Tetragonal Hf2Zr3S10 from first principles

This crystal was derived from Hf2Zr3O10 (I4/mmm; itself made from ZrO2 by substitution) by replacing O by S.

The geometry is from PBEsol (VASP, 520 eV cutoff) under symmetry constraints. Single-point runs followed with r2SCAN (VASP). Values from the machine-learned potential MACE-MPA-0 follow a separate relaxation.

Computing times, on virtual CPUs of a shared server
Method | k-points | One run
PBEsol (VASP) | 7×7×7 | 92 s on 16 CPUs
r2SCAN (VASP) | 7×7×7 | 2.4 min on 16 CPUs
MACE-MPA-0 | n/a | under 1 s on 1 CPU
One run is the wall time to compute the 15-atom cell from scratch, at fixed geometry with those k-points, plus any analysis of its bands, orbitals and charges, which differs between methods.

A machine-learned potential finds that this structure, once disturbed, distorts and gains at least 212 meV per atom. The density of states is a broadened average over interpolated bands, and can be 20% or more from the value at the Fermi level itself. The formation energy's elemental references include the S8 molecule.

data_Hf2Zr3S10
_symmetry_space_group_name_H-M 'I4/mmm'
_symmetry_Int_Tables_number 139
_cell_length_a 4.363
_cell_length_b 4.363
_cell_length_c 30.857
_cell_angle_alpha 90
_cell_angle_beta 90
_cell_angle_gamma 90
loop_
_atom_site_label
_atom_site_fract_x
_atom_site_fract_y
_atom_site_fract_z
S1 0 0.5 0.0505
S2 0 0.5 0.1494
S3 0 0.5 0.25
Zr1 0 0 0
Zr2 0 0 0.1998
Hf1 0 0 0.4002

Property | Method and value
Formation energy (eV/atom) | PBEsol gives −1.324, MACE-MPA-0 gives −1.277
Volume per atom (Å³) | PBEsol gives 19.58, MACE-MPA-0 gives 20.36
Density of states within 0.4 eV of E_F (states/eV per atom) | PBEsol gives 0.24, r2SCAN gives 0.13

It has no band gap in PBEsol, and the states at the Fermi level are mainly S p and Zr d.

At 0 K, MACE-MPA-0 finds it unstable, with imaginary vibration at the zone centre (down to 70i cm⁻¹).